Relaxed structures: GeSi2C2Sn

In GeSi2C2Sn, every Ge atom was replaced by Zr, Nb or Pb. Each began in the structure of GeSi2C2Sn, and the atoms and the lattice relaxed within its symmetry.

ZrSi2C2Sn (P3m1), held on the lattice of GeSi2C2Sn, relaxed in PBEsol (GPAW):
{"group": "P3m1", "cell": {"a": 3.489, "c": 8.761}, "sites": [["C", "1b", "1/3", "2/3", 0.3732], ["C", "1c", "2/3", "1/3", 0.6164], ["Si", "1b", "1/3", "2/3", 0.1701], ["Si", "1c", "2/3", "1/3", 0.4131], ["Sn", "1a", 0, 0, 0.687], ["Zr", "1a", 0, 0, 0.9902]]}
